Relaxed structures: MgCoF5

In MgCoF5, one Mg atom in 8 was replaced by Sb or Au. All runs used one cell of 56 atoms, in which the atoms and the lattice relaxed.

Sb substituting for Mg in MgCoF5 (C2/c), 1 in 8, spin-polarized, not the ground state, relaxed in r2SCAN:
56
Lattice="8.4675 0 -0.0108 -3.2232 6.1877 6.5631 -3.2232 -6.1877 6.5631" pbc="T T T"
F 1.521 0.083 0.878
Sb 3.428 -0.332 1.635
F -0.806 0.841 1.641
F 5.335 0.083 2.393
F -1.376 -1.836 2.924
F 3.012 1.184 2.917
Co -1.489 0.056 3.332
F 2.31 -1.24 3.632
F 6.668 1.943 3.642
F 4.256 3.295 4.099
F 4.218 -2.895 4.154
F 0.127 0.166 4.151
F 1.847 2.258 4.832
Mg 6.048 -2.871 4.903
F -2.391 -0.75 4.914
Mg -2.415 3.317 4.931
F 1.786 -3.93 5.002
Mg 1.835 0.17 5.05
F 3.673 0.236 5.649
F -0.623 -2.893 5.734
F -0.585 3.293 5.68
F -3.035 -4.245 6.192
F 1.323 4.947 6.202
F 1.425 -1.247 6.286
F -2.918 1.952 6.29
Co 5.121 -6.132 6.502
Co 1.044 2.976 6.475
Co 1.012 -3.064 6.589
Co -3.202 0.039 6.566
F 0.801 1.071 6.753
F 0.62 -5.004 6.917
F 4.941 -1.847 6.867
F 5.009 4.351 6.91
F 2.696 2.879 7.29
F -1.571 -0.135 7.401
F 2.6 -3.351 7.484
Mg -4.029 -3.247 8.204
F 0.205 -2.24 8.198
Mg 0.205 -0.183 8.198
F -4.029 0.795 8.204
Mg -4.029 2.924 8.204
F 0.205 3.304 8.198
F -2.191 -3.351 8.913
F 1.98 -0.135 8.996
F -2.286 2.879 9.107
F -4.532 -1.847 9.53
F -0.392 1.071 9.644
Co -0.602 -3.064 9.808
Co 3.611 0.039 9.831
Co -0.634 2.976 9.922
F -1.016 -1.247 10.111
F 3.328 1.952 10.107
F -3.264 0.236 10.748
Mg -1.425 0.17 11.347
F 2.8 -0.75 11.483
F 0.283 0.166 12.246

Sb substituting for Mg in MgCoF5 (C2/c), 1 in 8, spin-polarized, not the ground state, relaxed in PBEsol:
56
Lattice="8.4896 0 0.014 -3.2124 6.2063 6.5632 -3.2124 -6.2063 6.5632" pbc="T T T"
F 1.517 0.029 0.885
Sb 3.442 -0.332 1.648
F -0.803 0.831 1.641
F 5.367 0.029 2.41
F -1.35 -1.857 2.947
F 3.015 1.198 2.958
Co -1.473 0.037 3.336
F 2.364 -1.23 3.61
F 6.692 1.931 3.646
F 0.154 0.173 4.138
F 4.281 3.294 4.102
F 4.242 -2.917 4.175
Mg 6.073 -2.886 4.944
F -2.37 -0.761 4.916
F 1.881 2.278 4.867
Mg -2.402 3.32 4.915
F 1.79 -3.928 4.992
Mg 1.87 0.191 5.046
F 3.702 0.202 5.682
F -0.571 3.289 5.684
F -0.611 -2.912 5.757
F -3.021 -4.275 6.213
F 1.307 4.976 6.249
F 1.411 -1.231 6.285
F -2.921 1.955 6.288
Co 1.058 2.996 6.499
Co 1.032 -3.063 6.593
Co -3.185 0.032 6.568
F 0.82 1.092 6.774
F 0.656 -5.009 6.9
F 5.006 -1.875 6.88
F 5.021 4.349 6.912
F 2.709 2.904 7.332
F -1.553 -0.127 7.409
F 2.631 -3.334 7.471
Mg -4.016 -3.269 8.204
F 0.229 -2.244 8.211
Mg 0.229 -0.187 8.211
F -4.016 0.796 8.204
Mg -4.016 2.92 8.204
F 0.229 3.424 8.211
F -2.172 -3.334 8.951
F 2.011 -0.127 9.013
F -2.251 2.904 9.09
F -4.547 -1.875 9.541
F -0.362 1.092 9.648
Co -0.574 -3.063 9.829
Co 3.643 0.032 9.854
Co -0.6 2.996 9.923
F -0.953 -1.231 10.136
F 3.38 1.955 10.134
F -3.244 0.202 10.74
Mg -1.411 0.191 11.376
F 2.829 -0.761 11.506
F 0.304 0.173 12.284
Co 1.931 0.037 13.086

Sb substituting for Mg in MgCoF5 (C2/c), 1 in 8, spin-polarized, not the ground state, relaxed in r2SCAN+rVV10:
56
Lattice="8.4404 0 -0.0102 -3.2125 6.1652 6.5284 -3.2125 -6.1652 6.5284" pbc="T T T"
F 1.508 0.088 0.9
Sb 3.417 -0.344 1.627
F -0.803 0.847 1.632
F 5.326 0.088 2.354
F -1.372 -1.831 2.91
F 3.02 1.174 2.912
Co -1.486 0.061 3.313
F 2.288 -1.237 3.611
F 6.636 1.941 3.629
F 4.206 -2.865 4.135
F 0.124 0.169 4.137
F 4.235 3.301 4.093
F 1.832 2.244 4.799
Mg 6.035 -2.85 4.866
F -2.39 -0.744 4.883
Mg -2.413 3.315 4.916
F 1.79 -3.921 4.984
Mg 1.83 0.168 5.02
F 3.667 0.256 5.602
F -0.584 3.301 5.648
F -0.614 -2.865 5.69
F -3.015 -4.225 6.153
F 1.334 4.928 6.171
F 1.45 -1.245 6.266
F -2.898 1.951 6.273
Co 1.04 2.961 6.436
Co 5.108 -6.104 6.47
Co -3.193 0.039 6.53
Co 1.011 -3.057 6.557
F 0.788 1.06 6.711
F 4.908 -1.841 6.822
F 0.602 -4.991 6.87
F 4.994 4.334 6.872
F 2.692 2.853 7.246
F -1.568 -0.149 7.365
F 2.587 -3.359 7.465
Mg -4.016 -3.237 8.16
F 0.205 -2.231 8.155
Mg 0.205 -0.188 8.155
F -4.016 0.787 8.16
Mg -4.016 2.906 8.16
F 0.205 3.279 8.155
F -2.178 -3.359 8.845
F 1.977 -0.149 8.946
F -2.283 2.853 9.065
F -4.498 -1.841 9.488
F -0.378 1.06 9.599
Co -0.602 -3.057 9.753
Co 3.602 0.039 9.781
Co -0.631 2.961 9.875
F -1.041 -1.245 10.045
F 3.307 1.951 10.038
F -3.258 0.256 10.708
Mg -1.421 0.168 11.29
F 2.799 -0.744 11.427
F 0.285 0.169 12.174

Au substituting for Mg in MgCoF5 (C2/c), 1 in 8, spin-polarized, not the ground state, relaxed in r2SCAN:
56
Lattice="8.4274 0 -0.0216 -3.2166 6.1489 6.5878 -3.2166 -6.1489 6.5878" pbc="T T T"
F 1.474 -0.201 0.984
Au 3.41 -0.239 1.636
F -0.804 0.84 1.647
F 5.346 -0.201 2.288
F -1.266 -1.862 2.993
F 2.946 1.227 3.247
Co -1.548 0.025 3.323
F 6.453 1.872 3.627
F 2.222 -1.274 3.702
F 4.239 -2.876 4.114
F 0.048 0.256 4.166
F 4.194 3.369 4.181
F 1.839 -3.812 4.922
Mg -2.389 -2.877 4.902
F 5.996 -0.758 4.891
F 1.764 2.337 4.938
Mg 1.829 0.204 4.957
Mg 5.992 3.272 4.958
F -0.592 -2.78 5.679
F 3.608 0.19 5.742
F -0.636 3.273 5.746
F -2.85 -4.277 6.233
F 1.38 4.875 6.158
F 1.325 -1.148 6.346
F -2.935 1.902 6.322
Co 1.011 -3.033 6.541
F 0.656 -4.922 6.613
Co -3.208 -0.002 6.593
Co 0.999 3.029 6.562
F 4.912 -1.899 6.861
F 0.688 1.157 6.872
F 4.868 4.287 6.867
F 2.589 -3.298 7.44
F -1.594 -0.208 7.415
F 2.616 2.837 7.427
Mg -4.021 -3.241 8.235
F 0.193 -2.336 8.224
Mg 0.193 -0.217 8.224
F -4.021 0.745 8.235
Mg -4.021 2.882 8.235
F 0.193 3.63 8.224
F -2.203 -3.298 9.008
F 1.98 -0.208 9.033
F -2.23 2.837 9.021
F -4.526 -1.899 9.587
F -0.302 1.157 9.576
Co -0.625 -3.033 9.907
Co 3.594 -0.002 9.855
Co -0.613 3.029 9.886
F -0.939 -1.148 10.102
F 3.321 1.902 10.126
F -3.222 0.19 10.706
Mg -1.443 0.204 11.491
F -5.61 -0.758 11.557
F 0.338 0.256 12.282
Co 1.934 0.025 13.125

Au substituting for Mg in MgCoF5 (C2/c), 1 in 8, spin-polarized, not the ground state, relaxed in PBEsol:
56
Lattice="8.438 0 -0.0192 -3.2188 6.1582 6.5896 -3.2188 -6.1582 6.5896" pbc="T T T"
Co 8.39 -0.003 0.011
F 1.492 -0.223 1.2
Au 3.414 -0.257 1.638
F -0.805 0.925 1.647
F 5.336 -0.223 2.076
F -1.256 -1.81 2.914
F 3.034 1.266 3.183
Co 2.598 -3.113 3.321
Co -1.561 -0.003 3.264
F 6.341 1.757 3.645
F 2.292 -1.261 3.735
F 4.249 -2.952 4.131
F 0.052 0.254 4.142
F 4.205 3.414 4.196
F 5.968 -0.755 4.839
F 1.816 -3.844 4.938
F 1.794 2.314 4.927
Mg 6.028 3.271 4.886
Mg -2.419 -2.887 4.979
Mg 1.779 0.204 5.013
F -0.595 -2.745 5.67
F -0.64 3.206 5.734
F 3.594 0.171 5.751
F 1.318 4.897 6.131
F -2.731 -4.401 6.22
F -2.994 1.957 6.347
F 1.318 -1.148 6.382
Co 5.232 0.007 6.533
Co 1.012 3.045 6.544
Co 0.997 -3.038 6.561
F 0.576 -4.893 6.682
F 4.995 -1.968 6.785
F 0.731 1.158 6.865
F 4.866 4.348 6.951
F 2.604 -3.271 7.434
F -1.586 -0.176 7.376
F 2.625 2.882 7.415
Mg -4.023 -3.199 8.237
F 0.196 -2.322 8.227
Mg 0.196 -0.214 8.227
F -4.024 0.708 8.237
Mg -4.024 2.814 8.237
F 0.196 3.669 8.227
F -2.213 -3.271 9.021
F -2.234 2.882 9.04
F 1.977 -0.176 9.079
F -0.34 1.158 9.59
F -4.604 -1.968 9.669
Co -0.606 -3.038 9.893
Co -4.841 0.007 9.922
F -0.927 -1.148 10.073
F 3.385 1.957 10.108
F -3.203 0.171 10.704
Mg -1.388 0.204 11.442
F -5.577 -0.755 11.616
F 0.339 0.254 12.313

Au substituting for Mg in MgCoF5 (C2/c), 1 in 8, spin-polarized, not the ground state, relaxed in r2SCAN+rVV10:
56
Lattice="8.3913 0 -0.0143 -3.1972 6.1276 6.5528 -3.1972 -6.1276 6.5528" pbc="T T T"
F 1.455 -0.218 1.025
Au 3.396 -0.246 1.631
F -0.799 0.839 1.638
F 5.338 -0.218 2.237
F -1.249 -1.859 2.983
F 2.983 1.225 3.241
Co -1.545 0.025 3.3
F 6.405 1.869 3.604
F 2.197 -1.266 3.693
F 4.223 -2.852 4.105
F 0.041 0.27 4.156
F 4.174 3.39 4.179
F 1.839 -3.806 4.908
Mg -2.373 -2.859 4.878
F 5.956 -0.752 4.86
F 1.756 2.321 4.907
Mg 5.968 3.269 4.937
Mg 1.812 0.206 4.952
F -0.578 -2.737 5.636
F 3.59 0.206 5.719
F -0.627 3.275 5.71
F 1.399 4.862 6.122
F -2.809 -4.259 6.211
F 1.341 -1.144 6.34
F -2.907 1.899 6.294
Co 5.141 -6.102 6.515
Co 1.008 -3.028 6.514
Co 1.003 3.02 6.526
F 0.612 -4.902 6.574
Co -3.192 -0.003 6.556
F 4.885 -1.895 6.822
F 0.682 1.151 6.831
F 4.844 4.269 6.832
F 2.579 -3.313 7.417
F -1.579 -0.221 7.372
F 2.61 2.813 7.395
Mg -3.997 -3.235 8.191
F 0.199 -2.334 8.184
Mg 0.199 -0.226 8.184
F -3.997 0.742 8.191
Mg -3.997 2.867 8.191
F 0.199 3.618 8.184
F -2.181 -3.313 8.951
F 1.977 -0.221 8.995
F -2.212 2.813 8.973
F -4.487 -1.895 9.546
F -0.284 1.151 9.537
Co 3.59 -0.003 9.812
Co -0.604 3.02 9.842
Co -0.61 -3.028 9.853
F -0.943 -1.144 10.028
F 3.306 1.899 10.074
F -3.191 0.206 10.648
Mg -1.413 0.206 11.416
F -5.557 -0.752 11.507
F 0.358 0.27 12.212
